Relaxed structures: GdAuSn

Films of GdAuSn with (10-10) faces were cut to different thicknesses. Each has the bulk's composition, and bare surfaces. The in-plane lattice was held at the bulk's, and all atoms relaxed.

GdAuSn (P63mc), spin-polarized, relaxed in PBEsol:
{"group": "P6_3mc", "cell": {"a": 4.663, "c": 7.386}, "sites": [["Au", "2b", "1/3", "2/3", 0.1791], ["Gd", "2a", 0, 0, 0.4985], ["Sn", "2b", "1/3", "2/3", 0.7757]]}

GdAuSn (P63mc), spin-polarized, relaxed in r2SCAN:
{"group": "P6_3mc", "cell": {"a": 4.696, "c": 7.518}, "sites": [["Au", "2b", "1/3", "2/3", 0.1769], ["Gd", "2a", 0, 0, 0.0002], ["Sn", "2b", "1/3", "2/3", 0.7761]]}

The (10-10) surface of GdAuSn (P63mc), 4.0 Å film, spin-polarized, relaxed in PBEsol:
6
Lattice="4.663 0 0 0 7.386 0 0 0 15.6922" pbc="T T F"
Sn 0 5.145 6.28
Au 0 2.475 6.906
Gd 2.332 0.111 7.385
Gd 2.332 3.804 8.307
Au 0 6.168 8.786
Sn 0 1.452 9.413

The (10-10) surface of GdAuSn (P63mc), 4.0 Å film, spin-polarized, relaxed in r2SCAN:
6
Lattice="4.6963 0 0 0 7.5176 0 0 0 15.6922" pbc="T T F"
Sn 0 5.247 6.306
Au 0 2.552 6.885
Gd 2.348 0.07 7.397
Gd 2.348 3.829 8.295
Au 0 6.31 8.807
Sn 0 1.488 9.386

The (10-10) surface of GdAuSn (P63mc), 12.1 Å film, spin-polarized, relaxed in PBEsol:
18
Lattice="4.663 0 0 0 7.386 0 0 0 23.7688" pbc="T T F"
Sn 0 5.454 6.376
Au 0 2.645 6.691
Gd 2.332 7.334 7.644
Gd 2.332 3.823 7.91
Sn 0 1.47 9.187
Au 0 5.952 9.176
Au 2.332 2.273 10.492
Sn 2.332 5.376 10.571
Gd 0 3.638 11.801
Gd 0 7.331 11.967
Sn 2.332 1.683 13.197
Au 2.332 5.966 13.277
Au 0 2.259 14.592
Sn 0 5.163 14.582
Gd 2.332 0.13 15.859
Gd 2.332 3.641 16.125
Au 0 6.338 17.078
Sn 0 1.761 17.393

The (10-10) surface of GdAuSn (P63mc), 12.1 Å film, spin-polarized, relaxed in r2SCAN:
18
Lattice="4.6963 0 0 0 7.5176 0 0 0 23.7688" pbc="T T F"
Sn 0 5.527 6.361
Au 0 2.689 6.681
Gd 2.348 7.459 7.559
Gd 2.348 3.871 7.887
Sn 0 1.489 9.171
Au 0 6.101 9.164
Au 2.348 2.315 10.49
Sn 2.348 5.491 10.552
Gd 0 3.699 11.781
Gd 0 7.458 11.988
Sn 2.348 1.732 13.217
Au 2.348 6.074 13.279
Au 0 2.342 14.605
Sn 0 5.248 14.598
Gd 2.348 0.112 15.882
Gd 2.348 3.701 16.21
Au 0 6.448 17.087
Sn 0 1.768 17.408
